Crystal record: Be3VO4 (Pm-3m)

This crystal was derived from Mg3VO4 (Pm-3m) by replacing Mg by Be.

How was it computed?
Structure relaxed by PBEsol in a DFT program. Relaxed separately: the machine-learned potential CHGNet 0.3.0 and r2SCAN.

Computing times, on virtual CPUs of a shared Intel Xeon (Granite Rapids) server
Method | k-points | One run
PBEsol | 6×6×6 | 22 s on 1 CPU
r2SCAN | 6×6×6 | 60 s on 1 CPU
HSE06 | 4×4×4 | 2.6 min on 2 CPUs
CHGNet 0.3.0 | n/a | under 1 s on 1 CPU
One run is the wall time to compute the 16-atom cell from scratch, at fixed geometry with those k-points, plus any analysis of its bands, orbitals and charges, which differs between methods.

A machine-learned potential finds that this structure, once disturbed, distorts and gains at least 388 meV per atom. Bulk Be3VO4 was computed with one antiparallel order, which can lower its symmetry. At its relaxed geometry under PBEsol, the parallel order ends about 405 meV per magnetic atom higher, and no other order was tried.

What does the calculation predict?
Property | PBEsol | CHGNet 0.3.0 | r2SCAN
Band gap (eV) | 0.14 | n/a | 0.97
Formation energy (eV/atom) | −1.879 | n/a | −2.055
Volume per atom (Å³) | 7.28 | 8.08 | 7.40
Bulk modulus (GPa) | 227 | n/a | n/a
Shear modulus (GPa) | 109 | n/a | n/a

What is known of its stability?
At 0 K, PBEsol finds it unstable, with imaginary vibration at the zone centre (down to 376i cm⁻¹).

Where are the atoms?
The crystal is cubic (Pm-3m). Its 16-atom cell in extended XYZ format, in Å:
16
Lattice="3.8759 3.8759 0 0 -3.8759 3.8759 3.8759 -3.8759 0" pbc="T T T"
O 1.938 0 0
O 5.814 -1.938 1.938
O 3.876 -3.876 1.938
O 3.876 -1.938 0
O 5.814 0 0
O 1.938 -1.938 1.938
O 3.876 0 1.938
O 3.876 1.938 0
Be 3.876 -1.938 1.938
Be 1.938 0 1.938
Be 1.938 1.938 0
Be 0 -1.938 1.938
Be 1.938 -3.876 1.938
Be 1.938 -1.938 0
V 0 0 0
V 3.876 0 0